Relaxed structures: BeNi

Films of BeNi with (110) faces were cut to different thicknesses. Each has the bulk's composition, and bare surfaces. The in-plane lattice was held at the bulk's, and all atoms relaxed.

The (110) surface of BeNi (Pm-3m), 5.5 Å film, relaxed in PBEsol (VASP):
6
Lattice="2.5838 0 0 0 3.654 0 0 0 16.654" pbc="T T F"
Be 0 1.827 6.492
Ni 1.292 0 6.565
Be 0 0 8.327
Ni 1.292 1.827 8.327
Ni 1.292 0 10.089
Be 0 1.827 10.162

The (110) surface of BeNi (Pm-3m), 7.3 Å film, relaxed in PBEsol (VASP):
8
Lattice="2.5838 0 0 0 3.654 0 0 0 18.481" pbc="T T F"
Be 0 1.827 6.45
Ni 1.292 0 6.568
Be 0 0 8.343
Ni 1.292 1.827 8.319
Be 0 1.827 10.138
Ni 1.292 0 10.162
Ni 1.292 1.827 11.913
Be 0 0 12.031

The (110) surface of BeNi (Pm-3m), 9.1 Å film, relaxed in PBEsol (VASP):
10
Lattice="2.5838 0 0 0 3.654 0 0 0 20.308" pbc="T T F"
Be 0 1.827 6.443
Ni 1.292 0 6.57
Be 0 0 8.33
Ni 1.292 1.827 8.323
Ni 1.292 0 10.154
Be 0 1.827 10.154
Be 0 0 11.978
Ni 1.292 1.827 11.985
Ni 1.292 0 13.738
Be 0 1.827 13.865

The (110) surface of BeNi (Pm-3m), 11.0 Å film, relaxed in PBEsol (VASP):
12
Lattice="2.5838 0 0 0 3.654 0 0 0 22.135" pbc="T T F"
Be 0 1.827 6.443
Ni 1.292 0 6.571
Be 0 0 8.331
Ni 1.292 1.827 8.326
Be 0 1.827 10.139
Ni 1.292 0 10.16
Be 0 0 11.996
Ni 1.292 1.827 11.975
Ni 1.292 0 13.809
Be 0 1.827 13.804
Ni 1.292 1.827 15.564
Be 0 0 15.692
